AlAsO4 (F-43m)

This crystal was modelled from AlVO4 (C2221) by replacing V by As.

Method
Our DFT code relaxed the cell in HSE06, with our DFT code's soft PAW datasets, plane waves to 420 eV, Gaussian smearing of 0.02 eV. A copy was also relaxed with r2SCAN (our DFT code) and the machine-learned potential PET-OMAD-S.

Computing times, on virtual CPUs of a shared AMD EPYC server
Method | k-points | One run
HSE06 (our DFT code) | 6×6×6 | 41 s on 2 CPUs
HSE06 (VASP) | 3×3×3 | not given
r2SCAN (our DFT code) | 6×6×6 | 14 s on 1 CPU
r2SCAN+D3(BJ)-ATM (our DFT code) | 6×6×6 | 8.9 s on 1 CPU
TASK (VASP) | 6×6×6 | not given
B1WC (VASP) | 3×3×3 | not given
HSE06+BSE (VASP) | 6×6×6 | not given
PET-OMAD-S | n/a | under 1 s on 1 CPU
One run is the wall time to compute the 6-atom cell from scratch, at fixed geometry with those k-points, plus any analysis of its bands, orbitals and charges, which differs between methods. Semilocal runs correct the energies, forces and stresses of HSE06 (VASP) and B1WC (VASP) for a coarse k-mesh, and a single run's time leaves them out. The time of a method with +BSE in its name includes its semilocal bands and screening, but not the run whose gap it borrows.

A machine-learned potential finds that this structure, once disturbed, distorts and gains at least 51 meV per atom.

Structure
The crystal is cubic, F-43m (No. 216), with a = 7.804 Å. Its sites are O 16e (0.122, 0.122, 0.878); Al 4d (1/4, 1/4, 3/4); As 4a (0, 0, 0). Al has 4 O at 1.73 Å; As has 4 O at 1.65 Å.

Properties
Band gap (eV): HSE06 gives 6.18, r2SCAN gives 4.95
Formation energy (eV/atom): HSE06 gives −2.057, r2SCAN gives −2.110
Volume per atom (Å³): HSE06 gives 19.80, r2SCAN gives 19.85, PET-OMAD-S gives 20.57
Bulk modulus (GPa): PET-OMAD-S gives 105
Harmonic-mean electron mass (m_e): r2SCAN gives 0.521

In HSE06 the gap is direct; the valence edge is mainly O p; the conduction edge is mainly O s, As s and Al s. TASK in the program GPAW has no result, as it didn't converge within the allowed steps. Excitons were added by the Bethe-Salpeter equation (HSE06+BSE, in VASP), on PBEsol bands moved rigidly to the gap of HSE06. In tests, such excitons' binding energies lay up to 35% above those of published calculations. The ions are held still. In a polar crystal their screening weakens the real binding, at times severalfold if it is well under 1 eV. The equation's k-mesh and limited bands can put its refractive index 5% off, or 10% near the absorption edge. HSE06's gap is often 1 to 3 eV too narrow in a wide-gap crystal, and about 1 eV in a thin film, which puts the excitons too low by as much, and an index up to 15% too high. In HSE06+BSE, the lowest direct exciton's binding energy is 1.98 eV and the mean refractive index at 589 nm is 1.53. The binding energy counts from the smallest direct gap, and that exciton is dark or weak.

Experiment
A sample of this composition has been made, with a cell that fits P3121 (“The crystal structure of AlAsO4 at high pressure”, 1991).

Stability
At 0 K, HSE06 finds it unstable, with imaginary vibration at the zone centre (down to 108i cm⁻¹).